Ni10SnSi (C2/m)

This crystal was modelled from Ni5Ge (Cmmm) by replacing Ge by Sn, then replacing 50% of the Sn by Si in an ordered pattern.

We optimised the atoms and lattice with plane-wave r2SCAN in our DFT code, keeping the symmetry. We then ran AM05 (VASP) on the result. For comparison we relaxed it with PBEsol (our DFT code) and the machine-learned potential PET-OMat-S.

Computing times, on virtual CPUs of a shared AMD EPYC server
Method | k-points | One run
r2SCAN (our DFT code) | 6×6×6 | 2.2 min on 2 CPUs
PBEsol (our DFT code) | 6×6×6 | 2.1 min on 1 CPU
AM05 (VASP) | 6×6×6 | not given
r2SCAN+SOC (VASP) | 6×6×6 | not given
r2SCAN (our DFT code, second run) | 6×6×6 | 68 s on 2 CPUs
HSE06 (our DFT code) | 6×6×6 | 2 min on 16 CPUs
PET-OMat-S | n/a | under 1 s on 1 CPU
PBEsol+DMFT (w2dynamics) | 8×8×6 | not given
One run is the wall time to compute the 12-atom cell from scratch, at fixed geometry with those k-points, plus any analysis of its bands, orbitals and charges, which differs between methods. DMFT's k-points and times are for primitive cells, which can have fewer atoms, and one run covers its bands and all the iterations of its loop.

r2SCAN tends to overstate a metal's moments. The density of states is a broadened average over interpolated bands, and can be 20% or more from the value at the Fermi level itself. The spins were started parallel, and another order may lie lower.

Monoclinic, C2/m (No. 12), with a = 7.229 Å, b = 7.166 Å, c = 5.493 Å, β = 109.1°
Ni 4e (1/4, 1/4, 0), 8j (0.085, 0.241, 0.340), 4i (0.158, 0, 0.672), 4i (0.327, 0, 0.342)
Si 2a (0, 0, 0)
Sn 2b (0, 1/2, 0)

Property | Method and value
Formation energy (eV/atom) | r2SCAN gives −0.124, PBEsol gives −0.196, PET-OMat-S gives −0.159
Spin moment per atom (μB) | r2SCAN gives 0.34, PBEsol gives 0.12, AM05 gives 0.13
Volume per atom (Å³) | r2SCAN gives 11.20, PBEsol gives 11.06, PET-OMat-S gives 11.47
Bulk modulus (GPa) | PBEsol gives 216, PET-OMat-S gives 189
Density of states within 0.4 eV of E_F (states/eV per atom) | r2SCAN gives 0.87, PBEsol gives 1.26, AM05 gives 1.28
Shear modulus (GPa) | PBEsol gives 75, PET-OMat-S gives 67
Debye temperature from elasticity (K) | PBEsol gives 428, PET-OMat-S gives 407

It has no band gap in r2SCAN, and the states at the Fermi level are mainly Ni d. Dynamical mean-field theory (PBEsol+DMFT in w2dynamics; U = 8.5 eV and J = 0.93 eV on Ni d) describes the paramagnet at 600 K. Such results depend on U and J. The paramagnet is a Fermi liquid. It has a mass enhancement of 1.8 and no large unscreened d moment.

At 0 K, r2SCAN finds no imaginary vibration at the zone centre. Its r2SCAN energy of mixing from Ni5Sn and Ni5Si in the Cmmm structure is +25 meV/atom.